Orthorhombic KMnPdF5 from first principles

The starting structure is that of CsPdNiF5 (Imma), with Ni replaced by Mn, and Cs replaced by K.

Method
VASP relaxed the atoms and the lattice in PBE+U, with PBE PAW potentials (F, K_sv, Mn_pv, Pd), a 520 eV cutoff, Gaussian smearing of 0.05 eV, U = 3.9 eV on Mn d and 5×5×5 k-points along the computed cell's own vectors. r2SCAN was run once at that geometry, with no U, from the same starting spins. The spins are collinear and spin–orbit coupling is left out, so no moment has an orbital part. An atom's moment is the part within a sphere round it, so the atoms' moments needn't add up to the cell's. In a test, such moments on V to Ni lay typically 0.2 to 0.4 μB from measured ordered moments. In a test, a search of spin orders like the one below ended with antiparallel spins for three in four known antiferromagnets, and with parallel ones for seven in eight ferromagnets.

Computing times, on virtual CPUs of a shared Intel Xeon server
Method | k-points | Work | Runs | Total CPU time
PBE+U (VASP) | 5×5×5 | 1 cell of 16 atoms, relaxed | 5 | 2 h
r2SCAN (VASP) | 5×5×5 | 1 cell of 16 atoms, fixed geometry | 1 | 75 min
A total includes any relaxation, mostly from another method's geometry, and further runs for band edges, spin states, other properties or references, whose cells and meshes can differ.

The PBE+U formation energy is against the pure elements, each relaxed by the same method but with no U on Mn. It includes the fitted corrections of Wang et al. (2021) that the Materials Project uses: −0.462 eV for each F and −1.668 eV for each Mn. In a test on known compounds, such values lay typically 0.05 eV per atom from measured enthalpies, and over 0.18 in one case of ten. It doesn't show whether the crystal is stable against other compounds.

Structure
The crystal is orthorhombic (Imma). Its 16-atom cell in fractional coordinates:
a, b, c = 7.349, 7.349, 7.349 Å; α, β, γ = 128.52°, 117.65°, 85.02°
F 0.9467 0.6219 0.8062
F 0.0533 0.8596 0.6753
F 0.6843 0.3781 0.8247
F 0.3157 0.1404 0.6938
F 0.0533 0.3781 0.1938
F 0.9467 0.1404 0.3247
F 0.3284 0.0784 0.25
F 0.6716 0.9216 0.75
F 0.6843 0.8596 0.3062
F 0.3157 0.6219 0.1753
K 0.3387 0.5887 0.75
K 0.6613 0.4113 0.25
Mn 0.5 0 0.5
Mn 0 0 0
Pd 0 0 0.5
Pd 0 0.5 0

Spin moments in μB, in the same order of atoms:
PBE+U: −0.01 −0.01 0.01 0.01 −0.01 −0.01 0.00 0.00 0.01 0.01 0.00 0.00 4.64 −4.64 0.00 0.00
r2SCAN: −0.02 −0.02 0.02 0.02 −0.02 −0.02 0.00 0.00 0.02 0.02 0.00 0.00 4.56 −4.56 0.00 0.00

Results
Net spin moment of the 16-atom cell: PBE+U gives 0.00 μB, r2SCAN gives 0.00 μB
Formation energy: PBE+U gives −2.482 eV/atom
Volume: PBE+U gives 16.45 Å³ per atom

In PBE+U the state given has antiparallel spins that cancel, and a gap at the computed k-points. Its spins started with sizes of 5 μB on Mn. The crystal was first relaxed from a start with parallel spins, and one other pattern of signs was then tried at that geometry. That lay 2 meV per atom of Mn below the first state, so it was relaxed in its turn and is the one given. The first had parallel spins, with a net moment of 10.00 μB for this cell. So small a difference leaves the true order open. The relaxation kept the symmetry of the atoms and their starting spins. Any distortions of under 0.02 Å were then averaged out.